Computed properties of NbW2CrAsP (Pm)

This crystal was modelled from NbW2CrP2 (P4mm; itself made from NbCrN by substitution) by making a 2 + 2 superlattice of P and As (100) planes (on the ordered crystal's own axes).

How was it computed?
The DFT code relaxed the cell in PBE, with the DFT code's soft PAW datasets, plane waves to 420 eV, Gaussian smearing of 0.1 eV. That geometry also served for r2SCAN. A copy was also relaxed with the machine-learned potential PET-OMat-S.

Computing times, on virtual CPUs of a shared Intel Xeon (Granite Rapids) server
Method | k-points | One run
PBE | 10×5×4 | 2.3 min on 2 CPUs
r2SCAN | 10×5×4 | 4.6 min on 4 CPUs
PET-OMat-S | n/a | under 1 s on 1 CPU
One run is the wall time to compute the 12-atom cell from scratch, at fixed geometry with those k-points, plus any analysis of its bands, orbitals and charges, which differs between methods.

The density of states is a broadened average over interpolated bands, and can be 20% or more from the value at the Fermi level itself. The properties listed below are for a state with no moment on Cr. The formation energy's elemental references include orthorhombic P.

What does the calculation predict?
Property | PBE | PET-OMat-S | r2SCAN
Formation energy (eV/atom) | −0.153 | −0.135 | n/a
Volume per atom (Å³) | 15.33 | 15.19 | n/a
Bulk modulus (GPa) | n/a | 172 | n/a
Density of states within 0.4 eV of E_F (states/eV per atom) | 0.56 | n/a | 0.49

It has no band gap in PBE, and the states at the Fermi level are mainly W d and Cr d.

What is known of its stability?
At 0 K, PET-OMat-S finds no imaginary vibration in a supercell of 24 atoms.

Where are the atoms?
The crystal is monoclinic (Pm). Its primitive cell in POSCAR format:
NbW2CrAsP
1.0
-3.2199 0 0
0 0.0136 -6.4452
0 -8.8619 0.0185
As P Cr Nb W
2 2 2 2 4
Direct
0 0.0052 0.9
0.5 0.7409 0.0991
0 0.5003 0.8728
0.5 0.2532 0.1123
0 0.9995 0.5775
0 0.5014 0.577
0.5 0.749 0.7673
0.5 0.2538 0.7658
0.5 0.751 0.4272
0.5 0.2481 0.428
0 0.0049 0.2336
0 0.4926 0.2397